Relaxed structures: BaAgAuS2

One point defect at a time was put into BaAgAuS2: Ag vacancy; Au vacancy; Ba interstitial. The perfect cell has 30 atoms. Its lattice was held, and the atoms relaxed.

BaAgAuS2 (C2/m), relaxed in r2SCAN:
{"group": "C2/m", "cell": {"a": 6.031, "b": 14.052, "c": 5.515, "beta": 90.0}, "sites": [["Ag", "4g", 0, 0.25, 0], ["Au", "4f", 0.25, 0.25, 0.5], ["Ba", "4i", 0.25, 0.5, 0.2544], ["S", "8j", 0.25, 0.3825, 0.7579]]}

BaAgAuS2 (C2/m), relaxed in PBEsol:
{"group": "C2/m", "cell": {"a": 5.891, "b": 13.764, "c": 5.467, "beta": 90.0}, "sites": [["Ag", "4g", 0, 0.25, 0], ["Au", "4f", 0.25, 0.25, 0.5], ["Ba", "4i", 0.25, 0.5, 0.2542], ["S", "8j", 0.25, 0.384, 0.7607]]}

A neutral Ag vacancy in BaAgAuS2 (C2/m), 30-atom cell, relaxed in r2SCAN:
{"group": "C2", "cell": {"a": 12.571, "b": 14.052, "c": 8.172, "beta": 103.77}, "sites": [["Ag", "2b", 0, 0.4166, 0.5], ["Ag", "4c", 0.1576, 0.9163, 0.8082], ["Ag", "4c", 0.1685, 0.4173, 0.8452], ["Au", "4c", 0.0836, 0.4176, 0.1709], ["Au", "4c", 0.0841, 0.9182, 0.1646], ["Au", "4c", 0.2499, 0.4141, 0.508], ["Ba", "4c", 0.0022, 0.6734, 0.2515], ["Ba", "4c", 0.1638, 0.1661, 0.0836], ["Ba", "4c", 0.1659, 0.1603, 0.5777], ["S", "4c", 0.0042, 0.0494, 0.7537], ["S", "4c", 0.0044, 0.2852, 0.7476], ["S", "4c", 0.1635, 0.5471, 0.5924], ["S", "4c", 0.1689, 0.5502, 0.086], ["S", "4c", 0.1696, 0.7864, 0.0759], ["S", "4c", 0.1701, 0.7817, 0.5861]]}

A neutral Ag vacancy in BaAgAuS2 (C2/m), 30-atom cell, relaxed in PBEsol:
{"group": "C2", "cell": {"a": 12.42, "b": 13.764, "c": 8.037, "beta": 104.55}, "sites": [["Ag", "2b", 0, 0.4166, 0.5], ["Ag", "4c", 0.1595, 0.9163, 0.8127], ["Ag", "4c", 0.1682, 0.4174, 0.8431], ["Au", "4c", 0.0835, 0.4175, 0.1696], ["Au", "4c", 0.0847, 0.9179, 0.1649], ["Au", "4c", 0.2489, 0.4145, 0.5063], ["Ba", "4c", 0.0018, 0.6729, 0.2514], ["Ba", "4c", 0.1636, 0.1655, 0.0845], ["Ba", "4c", 0.1662, 0.1615, 0.5789], ["S", "4c", 0.0047, 0.2835, 0.7463], ["S", "4c", 0.006, 0.0496, 0.7531], ["S", "4c", 0.1622, 0.5494, 0.5908], ["S", "4c", 0.1688, 0.5518, 0.0822], ["S", "4c", 0.1696, 0.7813, 0.5895], ["S", "4c", 0.1714, 0.7842, 0.0772]]}

A neutral Au vacancy in BaAgAuS2 (C2/m), 30-atom cell, relaxed in r2SCAN:
{"group": "P-1", "cell": {"a": 8.172, "b": 9.427, "c": 9.427, "alpha": 96.37, "beta": 99.13, "gamma": 99.13}, "sites": [["Ag", "2i", 0.0034, 0.2589, 0.2453], ["Ag", "2i", 0.3232, 0.4262, 0.4157], ["Ag", "2i", 0.3311, 0.9178, 0.9206], ["Au", "1a", 0, 0, 0], ["Au", "2i", 0.3216, 0.669, 0.6672], ["Au", "2i", 0.3339, 0.1676, 0.1666], ["Ba", "2i", 0.0747, 0.1856, 0.6529], ["Ba", "2i", 0.245, 0.4997, 0.9921], ["Ba", "2i", 0.4152, 0.8269, 0.3371], ["S", "2i", 0.0877, 0.7862, 0.0571], ["S", "2i", 0.0947, 0.5364, 0.274], ["S", "2i", 0.2358, 0.8871, 0.6267], ["S", "2i", 0.2548, 0.1154, 0.3849], ["S", "2i", 0.4061, 0.449, 0.7009], ["S", "2i", 0.4213, 0.2156, 0.9488]]}

A neutral Au vacancy in BaAgAuS2 (C2/m), 30-atom cell, relaxed in PBEsol:
{"group": "P-1", "cell": {"a": 8.037, "b": 9.269, "c": 9.269, "alpha": 95.88, "beta": 99.69, "gamma": 99.69}, "sites": [["Ag", "2i", 0.0024, 0.2552, 0.2423], ["Ag", "2i", 0.3266, 0.4242, 0.4151], ["Ag", "2i", 0.3316, 0.9162, 0.9235], ["Au", "1a", 0, 0, 0], ["Au", "2i", 0.3252, 0.6716, 0.6706], ["Au", "2i", 0.3313, 0.1667, 0.1658], ["Ba", "2i", 0.0742, 0.1871, 0.651], ["Ba", "2i", 0.245, 0.4994, 0.9938], ["Ba", "2i", 0.4161, 0.8262, 0.3379], ["S", "2i", 0.0879, 0.7833, 0.0607], ["S", "2i", 0.0924, 0.5342, 0.2757], ["S", "2i", 0.2372, 0.8914, 0.6288], ["S", "2i", 0.2521, 0.1119, 0.3866], ["S", "2i", 0.4085, 0.4482, 0.7025], ["S", "2i", 0.4207, 0.216, 0.946]]}

A neutral Ba interstitial in BaAgAuS2 (C2/m), 30-atom cell, relaxed in r2SCAN:
31
Lattice="-6.031 0 5.5151 3.0155 -7.026 5.5151 3.0155 7.026 5.5151" pbc="T T T"
Au 0.171 -0.287 2.539
Au -1.953 1.325 3.817
S 0.904 1.405 3.965
Ag -4.252 0.444 5.36
Ag -1.48 -0.655 5.597
Ag 1.552 -0.459 5.593
Ba -0.087 2.708 6.353
S 3.173 1.678 6.835
S 2.356 4.965 6.82
S 0.097 -2.105 6.893
S -3.1 2.304 6.905
Ba 2.817 -3.79 7.157
Ba -0.277 6.088 7.735
Au -2.934 0.183 7.95
Au -0.032 -0.05 8.114
Au 2.935 -0.179 8.269
S -3.1 -1.778 9.291
S -0.062 2.016 9.342
Ba 3.101 3.412 9.414
Ba -2.963 3.602 9.642
S 2.789 -2.018 9.748
S -2.989 -4.978 9.795
Ba -0.354 -3.054 9.819
S -0.512 5.111 10.451
Ag 1.289 0.159 10.598
Ag -1.681 0.137 10.653
Ag 4.813 0.084 11.017
S 2.952 1.662 11.873
S -0.185 -1.431 12.309
Ba 0.249 3.086 12.383
Au -0.223 0.171 13.954

A neutral Ba interstitial in BaAgAuS2 (C2/m), 30-atom cell, relaxed in PBEsol:
31
Lattice="-5.8909 0 5.4668 2.9454 -6.8819 5.4668 2.9454 6.8819 5.4668" pbc="T T T"
Au 0.197 -0.306 2.446
Au -1.88 1.263 3.722
S 0.822 1.428 3.851
Ag -4.145 0.476 5.277
Ag 1.469 -0.408 5.507
Ag -1.442 -0.635 5.554
Ba -0.072 2.622 6.288
S -0.027 -5.251 6.44
S 3.068 1.651 6.736
S 0.088 -2.077 6.828
S -3.026 2.287 6.832
S 2.336 4.767 6.755
Ba 2.804 -3.621 7.035
Ba -0.259 5.863 7.694
Au -2.865 0.184 7.892
Au -0.028 -0.036 8.071
Au 2.844 -0.169 8.191
S -3.046 -1.756 9.251
S -0.038 2.037 9.289
Ba 2.993 3.314 9.38
Ba -2.895 3.527 9.544
S -2.945 -4.859 9.716
Ba -0.309 -3.006 9.699
S 2.761 -1.97 9.693
S -0.525 5.007 10.411
Ag 1.295 0.196 10.548
Ag -1.632 0.134 10.555
Ag 4.661 0.058 10.925
S -0.183 -1.399 12.151
Ba 0.206 3.018 12.306
Au -0.228 0.131 13.853
